Nb2Cu5Al (Pmmm)

Nb2Cu5Al was built from Nb2Ru5Co (Pmmm; itself made from NbRu3 by substitution) by replacing Co by Al, then replacing Ru by Cu.

Method
The geometry is from r2SCAN (VASP, 500 eV cutoff) under symmetry constraints. Values from PBEsol (VASP) and the machine-learned potential PET-OMat-S follow a separate relaxation.

Computing times, on virtual CPUs of a shared Intel Xeon server
Method | k-points | One run
r2SCAN (VASP) | 10×11×5 | not given
r2SCAN (GPAW) | 10×11×5 | 4.4 min on 8 CPUs
PBEsol (VASP) | 10×11×5 | not given
PET-OMat-S | n/a | under 1 s on 1 CPU
One run is the wall time to compute the 8-atom cell from scratch, at fixed geometry with those k-points, plus any analysis of its bands, orbitals and charges, which differs between methods.

A machine-learned potential finds that this structure, once disturbed, distorts and gains at least 62 meV per atom. The density of states is a broadened average over interpolated bands, and can be 20% or more from the value at the Fermi level itself.

Structure
Orthorhombic, Pmmm (No. 47), with a = 3.746 Å, b = 3.830 Å, c = 7.755 Å
Al 1e (0, 1/2, 0)
Nb 2q (0, 0, 0.254)
Cu 2t (1/2, 1/2, 0.244), 1b (1/2, 0, 0), 1g (0, 1/2, 1/2), 1d (1/2, 0, 1/2)

Properties
Property | r2SCAN | PBEsol | PET-OMat-S
Formation energy (eV/atom) | 0.155 | 0.152 | 0.132
Volume per atom (Å³) | 13.91 | 13.71 | 14.21
Bulk modulus (GPa) | n/a | n/a | 142
Density of states at E_F (states/eV per atom) | 1.24 | 1.36 | n/a

It has no band gap in r2SCAN, and the states at the Fermi level are mainly Nb d and Cu d.

Stability
At 0 K, PET-OMat-S finds it unstable, with imaginary vibration in a supercell of 32 atoms (down to 67i cm⁻¹). In r2SCAN it is unstable against its elements.